Tetragonal La5Cd2Sn from first principles

La5Cd2Sn was built from La5Zn2Sn (I4/mcm) by replacing Zn by Cd.

How was it computed?
Our DFT code relaxed the cell in r2SCAN, with our DFT code's soft PAW datasets, plane waves to 500 eV, Gaussian smearing of 0.1 eV. That geometry also served for the hybrid HSE06 (our DFT code). A copy was also relaxed with PBEsol (our DFT code).

Computing times, on virtual CPUs of a shared AMD EPYC server
Method | k-points | One run
r2SCAN (our DFT code) | 5×5×5 | 88 s on 2 CPUs
r2SCAN (VASP) | 5×5×5 | not given
PBEsol (our DFT code) | 5×5×5 | 1.7 min on 1 CPU
SCAN+rVV10 (VASP) | 5×5×5 | not given
r2SCAN+D3(BJ)+SOC (our DFT code) | 5×5×5 | 98 s on 6 CPUs
HSE06 (our DFT code) | 5×5×5 | 80 s on 16 CPUs
One run is the wall time to compute the 16-atom cell from scratch, at fixed geometry with those k-points, plus any analysis of its bands, orbitals and charges, which differs between methods.

HSE06 tends to make a metal's bands too wide and its moments too large, so a GGA is often nearer to measurement. The density of states is a broadened average over interpolated bands, and can be 20% or more from the value at the Fermi level itself.

Where are the atoms?
The crystal is tetragonal (I4/mcm). Its primitive cell in extended XYZ format, in Å:
16
Lattice="-4.4097 4.4097 6.6684 4.4097 -4.4097 6.6684 4.4097 4.4097 -6.6684" pbc="T T T"
Cd 1.126 5.535 0
Cd 3.284 -1.126 6.668
Cd 3.284 1.126 0
Cd 1.126 3.284 6.668
Sn 0 0 3.334
Sn 0 0 10.003
La 0 0 0
La 0 0 6.668
La 5.868 1.458 -2.08
La -1.458 2.952 8.748
La 2.952 1.458 4.589
La 1.458 2.952 2.08
La -1.458 2.952 4.589
La 5.868 1.458 2.08
La 1.458 2.952 -2.08
La 2.952 1.458 8.748

What is known of its stability?
At 0 K, PBEsol finds a vibration that is very soft or unstable.

What does the calculation predict?
Property | r2SCAN | HSE06 | PBEsol
Formation energy (eV/atom) | −0.447 | n/a | −0.373
Volume per atom (Å³) | 32.42 | n/a | 30.33
Density of states within 0.4 eV of E_F (states/eV per atom) | 1.17 | 0.95 | 1.26
Highest phonon at Γ (cm⁻¹) | n/a | n/a | 140

It has no band gap in r2SCAN, and the states at the Fermi level are mainly La d. It has none in HSE06 either.